Relaxed structures: Mg5ZnIn2

In Mg5ZnIn2, one In atom in 8 was replaced by Cd, Sn or Pb. All runs used one cell of 32 atoms, in which the atoms and the lattice relaxed.

Cd substituting for In in Mg5ZnIn2 (C2/m), 1 in 8, relaxed in r2SCAN:
32
Lattice="-8.812 0.0015 -0.0234 -0.0015 8.812 -0.0234 2.1811 -2.1811 -8.7512" pbc="T T T"
Mg -6.629 -2.178 -8.772
Mg -6.63 2.224 -8.785
Mg -2.228 2.223 -8.772
Zn -0.021 4.426 -8.773
Mg -6.629 0.019 -6.673
Mg -2.221 0.016 -6.66
Mg -4.424 2.224 -6.673
Mg -0.023 2.222 -6.666
Mg -6.628 4.43 -6.689
Mg -2.224 4.431 -6.673
Mg -4.423 6.628 -6.684
Mg -0.026 6.629 -6.673
In -4.39 -0.015 -4.364
In -0.039 -0.019 -4.357
In -6.621 2.216 -4.428
In -2.216 2.215 -4.415
In -4.388 4.445 -4.381
In -0.036 4.442 -4.372
In -6.621 6.622 -4.439
Cd -2.216 6.621 -4.432
Mg -6.612 -0.001 -2.124
Mg -2.205 -0.004 -2.111
Mg -4.404 2.206 -2.124
Mg -0.008 2.204 -2.114
Mg -6.61 4.415 -2.138
Mg -2.207 4.416 -2.122
Mg -4.403 6.612 -2.134
Mg -0.011 6.612 -2.122
Mg -4.407 0.002 -0.012
Zn -6.613 2.207 -0.029
Zn -2.202 2.209 -0.018
Zn -6.616 6.609 -0.041

Cd substituting for In in Mg5ZnIn2 (C2/m), 1 in 8, relaxed in PBEsol:
32
Lattice="-8.7968 0.0058 -0.0208 -0.0058 8.7972 -0.0207 2.1809 -2.1811 -8.7148" pbc="T T T"
Mg -6.614 -2.174 -8.733
Mg -2.221 2.219 -8.733
Mg 2.178 2.217 -8.723
Zn -0.02 4.416 -8.733
Mg -6.616 4.424 -6.652
Mg -6.615 0.019 -6.64
Mg -2.214 0.013 -6.628
Mg -4.415 2.22 -6.64
Mg -0.022 2.215 -6.631
Mg -2.22 4.424 -6.638
Mg -4.414 6.616 -6.649
Mg -0.028 6.615 -6.638
In -6.609 2.214 -4.404
In -2.211 2.211 -4.393
In -4.38 4.44 -4.361
In -0.039 4.435 -4.352
In -6.612 6.613 -4.414
Cd -2.214 6.61 -4.41
In -4.38 -0.016 -4.348
In -0.039 -0.021 -4.34
Mg -6.601 0.002 -2.117
Mg -2.201 -0.005 -2.106
Mg -4.398 2.205 -2.117
Mg -0.009 2.2 -2.107
Mg -6.601 4.411 -2.127
Mg -2.205 4.412 -2.115
Mg -4.397 6.602 -2.126
Mg -0.016 6.601 -2.115
Mg -4.399 0.003 -0.014
Zn -6.601 2.206 -0.027
Zn -2.2 2.207 -0.015
Zn -6.607 6.602 -0.035

Sn substituting for In in Mg5ZnIn2 (C2/m), 1 in 8, relaxed in r2SCAN:
32
Lattice="-8.8551 -0.0046 -0.0068 0.0046 8.8546 -0.0067 2.2059 -2.2059 -8.7482" pbc="T T T"
Zn -4.427 -0.002 -8.753
Zn -0.008 0.006 -8.743
Zn -4.431 4.433 -8.75
Mg -6.647 0.002 -6.681
Mg -2.221 0.01 -6.67
Mg -4.432 2.217 -6.681
Mg -0.007 2.219 -6.662
Mg -6.645 4.432 -6.668
Mg -2.218 4.428 -6.659
Mg -4.435 6.646 -6.677
Mg 0.001 6.647 -6.659
In -4.45 0.021 -4.366
In 0.018 0.023 -4.353
In -6.643 2.213 -4.4
In -2.218 2.215 -4.401
In -4.449 4.407 -4.36
In 0.02 4.41 -4.351
In -6.641 6.643 -4.408
Sn -2.215 6.644 -4.408
Mg -6.641 -0.003 -2.084
Mg -2.214 0.004 -2.102
Mg -4.427 2.211 -2.084
Mg 0.001 2.214 -2.076
Mg -6.64 4.424 -2.083
Mg -2.211 4.422 -2.102
Mg -4.43 6.639 -2.108
Mg 0.008 6.641 -2.102
Mg -4.415 4.435 -0.01
Mg -0.01 4.439 -0.004
Zn -2.215 6.645 -0.012
Mg -4.412 8.842 -0.011
Mg -0.005 8.844 -0.01

Sn substituting for In in Mg5ZnIn2 (C2/m), 1 in 8, relaxed in PBEsol:
32
Lattice="-8.8193 0.0026 -0.0005 -0.0026 8.8208 -0.0008 2.205 -2.2051 -8.7582" pbc="T T T"
Zn -4.405 -0.005 -8.756
Zn -4.413 4.416 -8.751
Mg -2.2 6.609 -8.758
Zn -0.003 0.002 -8.75
Mg -6.615 0.004 -6.681
Mg -2.207 0.006 -6.673
Mg -4.412 2.207 -6.681
Mg -0.003 2.206 -6.667
Mg -6.617 4.415 -6.668
Mg -2.208 4.408 -6.664
Mg -4.417 6.619 -6.673
Mg 0.002 6.617 -6.664
In -4.428 0.019 -4.369
In 0.019 0.019 -4.359
In -6.615 2.207 -4.395
In -2.207 2.205 -4.4
In -4.43 4.393 -4.36
In 0.017 4.392 -4.355
In -6.616 6.619 -4.4
Sn -2.207 6.617 -4.403
Mg -6.613 0.002 -2.083
Mg -2.204 0.004 -2.098
Mg -4.41 2.205 -2.082
Mg 0.001 2.205 -2.077
Mg -6.616 4.411 -2.077
Mg -2.205 4.407 -2.097
Mg -4.415 6.616 -2.098
Mg 0.002 6.615 -2.097
Mg -4.402 4.418 -0.003
Mg -0.012 4.421 -0.001
Zn -2.21 6.62 -0.006
Mg -0.008 8.812 -0.004

Pb substituting for In in Mg5ZnIn2 (C2/m), 1 in 8, relaxed in r2SCAN:
32
Lattice="-8.8825 -0.006 -0.006 0.006 8.8826 -0.006 2.2132 -2.2132 -8.7554" pbc="T T T"
Zn -4.443 -0.001 -8.755
Zn -0.004 0.009 -8.75
Zn -4.447 4.443 -8.756
Mg -2.216 6.66 -8.756
Mg -6.667 0.003 -6.69
Mg -2.228 0.025 -6.688
Mg -4.448 2.223 -6.69
Mg -0.004 2.226 -6.679
Mg -6.664 4.442 -6.685
Mg -2.224 4.425 -6.684
Mg -4.463 6.667 -6.694
Mg 0.019 6.668 -6.684
In -4.484 0.04 -4.362
In 0.038 0.043 -4.353
In -6.663 2.219 -4.406
In -2.224 2.221 -4.406
In -4.481 4.4 -4.359
In 0.04 4.405 -4.357
In -6.66 6.662 -4.412
Pb -2.221 6.665 -4.411
Mg -6.66 0.001 -2.076
Mg -2.222 0.023 -2.082
Mg -4.445 2.216 -2.076
Mg 0.007 2.222 -2.074
Mg -6.66 4.431 -2.08
Mg -2.216 4.416 -2.087
Mg -4.461 6.66 -2.088
Mg 0.029 6.661 -2.087
Mg -4.433 4.443 -0.013
Mg -0.005 4.449 -0.005
Zn -2.218 6.662 -0.018
Mg 0.001 8.877 -0.013

Pb substituting for In in Mg5ZnIn2 (C2/m), 1 in 8, relaxed in PBEsol:
32
Lattice="-8.8491 -0.0019 -0.0004 0.0019 8.8484 -0.0002 2.2115 -2.2115 -8.7634" pbc="T T T"
Zn -4.421 -0.005 -8.758
Zn 0 0.002 -8.755
Zn -4.426 4.424 -8.755
Mg -2.208 6.633 -8.754
Mg -6.637 0.002 -6.688
Mg -2.214 0.021 -6.689
Mg -4.428 2.211 -6.688
Mg 0.001 2.212 -6.683
Mg -6.636 4.422 -6.683
Mg -2.212 4.404 -6.686
Mg -4.444 6.637 -6.689
Mg 0.021 6.637 -6.685
In -4.462 0.037 -4.365
In 0.038 0.038 -4.36
In -6.637 2.211 -4.399
In -2.213 2.211 -4.403
In -4.461 4.385 -4.36
In 0.038 4.386 -4.361
In -6.635 6.636 -4.403
Pb -2.212 6.636 -4.404
Mg -6.634 0.003 -2.076
Mg -2.213 0.021 -2.08
Mg -4.429 2.209 -2.076
Mg 0.006 2.212 -2.076
Mg -6.636 4.417 -2.077
Mg -2.21 4.401 -2.082
Mg -4.445 6.637 -2.08
Mg 0.024 6.635 -2.082
Mg -4.42 4.425 -0.007
Mg -0.004 4.429 -0.003
Zn -2.213 6.639 -0.012
Mg 0 8.845 -0.007
